Relaxed structures: BaAuSbSe3

Films of BaAuSbSe3 with (010) faces were cut to different thicknesses. Each has the bulk's composition, and bare surfaces. Indices refer to the conventional cell of the ordered crystal (P21/m). The in-plane lattice was held at the bulk's, and all atoms relaxed.

The (010) surface of BaAuSbSe3 (P21/m), 4.1 Å film, relaxed in r2SCAN:
12
Lattice="10.1463 -0.0023 0 -2.8557 8.062 0 0 0 15.0312" pbc="T T F"
Se -2.463 7.055 5.742
Se 8.612 3.12 5.883
Se 4.701 2.032 6.893
Ba 7.412 0.262 7.146
Sb 7.206 5.017 7.059
Au 2.583 3.144 7.431
Au 4.708 4.916 7.6
Ba -0.122 7.797 7.885
Sb 0.085 3.042 7.972
Se 2.59 6.028 8.138
Se -1.322 4.939 9.149
Se 9.754 1.005 9.289

The (010) surface of BaAuSbSe3 (P21/m), 4.1 Å film, relaxed in PBEsol:
12
Lattice="9.8441 0.0005 0 -2.7684 7.9528 0 0 0 15.0312" pbc="T T F"
Se -2.242 7.101 5.698
Se 8.46 3.041 5.861
Sb 7.067 5.022 6.939
Ba 7.212 0.233 7.028
Se 4.611 2.044 7.042
Au 4.593 4.82 7.44
Au 2.483 3.134 7.591
Se 2.465 5.91 7.989
Ba -0.136 7.72 8.003
Sb 0.009 2.932 8.092
Se -1.384 4.912 9.17
Se 9.317 0.852 9.334

The (010) surface of BaAuSbSe3 (P21/m), 6.1 Å film, relaxed in r2SCAN:
18
Lattice="10.1463 -0.0023 0 -2.8557 8.062 0 0 0 17.0624" pbc="T T F"
Se 2.786 5.754 6.094
Se 7.726 2.583 6.275
Ba 0.169 7.73 6.442
Sb -0.041 3.077 6.529
Se 7.274 6.748 6.507
Au 3.571 3.594 7.043
Ba 7.744 0.209 8.531
Se 0.585 1.41 8.531
Se 4.447 1.784 8.531
Se -0.316 5.021 8.531
Sb 7.19 5.133 8.531
Au 2.553 6.009 8.531
Au 3.571 3.594 10.02
Sb -0.041 3.077 10.533
Se 7.274 6.748 10.555
Ba 0.169 7.73 10.62
Se 7.726 2.583 10.787
Se 2.786 5.754 10.969

The (010) surface of BaAuSbSe3 (P21/m), 6.1 Å film, relaxed in PBEsol:
18
Lattice="9.8441 0.0005 0 -2.7684 7.9528 0 0 0 17.0624" pbc="T T F"
Se 2.69 5.664 6.105
Se 7.436 2.649 6.496
Ba 0.161 7.688 6.453
Sb 0.044 3.112 6.595
Se 7.096 6.642 6.56
Au 3.488 3.535 7.058
Ba 7.556 0.105 8.531
Se 0.617 1.316 8.531
Se 4.405 1.762 8.531
Sb 6.833 4.819 8.531
Se -0.391 5.023 8.531
Au 2.401 5.896 8.531
Au 3.488 3.535 10.004
Sb 0.044 3.112 10.468
Se 7.096 6.642 10.502
Se 7.436 2.649 10.567
Ba 0.161 7.688 10.61
Se 2.69 5.664 10.957

The (010) surface of BaAuSbSe3 (P21/m), 8.1 Å film, relaxed in r2SCAN:
24
Lattice="10.1463 -0.0023 0 -2.8557 8.062 0 0 0 19.0936" pbc="T T F"
Se 7.329 6.829 5.838
Se 8.873 3.223 5.934
Ba 0.055 7.876 6.86
Se 3.008 6.417 6.999
Au 4.146 4.267 7.199
Se 5.124 2.05 7.274
Sb 0.875 3.6 7.397
Sb 7.349 4.893 7.457
Ba 8.102 0.53 7.661
Se -0.454 5.392 8.803
Se 0.843 1.525 8.951
Au 2.585 6.398 9.429
Au 4.706 1.661 9.665
Se 6.447 6.534 10.143
Se 7.744 2.668 10.291
Ba -0.812 7.53 11.433
Sb -0.058 3.166 11.637
Sb 6.416 4.46 11.697
Se 2.166 6.01 11.819
Au 3.145 3.792 11.895
Se 4.283 1.643 12.094
Ba 7.235 0.183 12.234
Se -1.583 4.837 13.16
Se -0.039 1.23 13.256

The (010) surface of BaAuSbSe3 (P21/m), 8.1 Å film, relaxed in PBEsol:
24
Lattice="9.8441 0.0005 0 -2.7684 7.9528 0 0 0 19.0936" pbc="T T F"
Se 7.056 6.702 5.86
Se 8.703 3.22 5.992
Se 2.877 6.372 6.946
Ba -0.025 7.751 6.937
Au 4.003 4.236 7.243
Se 4.943 2.012 7.331
Sb 0.943 3.596 7.523
Sb 7.063 4.803 7.546
Ba 7.868 0.552 7.63
Se -0.444 5.344 8.921
Se 0.805 1.466 9.069
Au 2.469 6.391 9.377
Au 4.606 1.563 9.717
Se 6.271 6.487 10.024
Se 7.519 2.609 10.172
Sb 0.013 3.15 11.548
Ba -0.793 7.401 11.464
Sb 6.132 4.357 11.571
Se 2.133 5.941 11.763
Au 3.073 3.718 11.85
Se 4.199 1.581 12.148
Ba 7.1 0.202 12.156
Se -1.627 4.733 13.102
Se 0.019 1.251 13.233
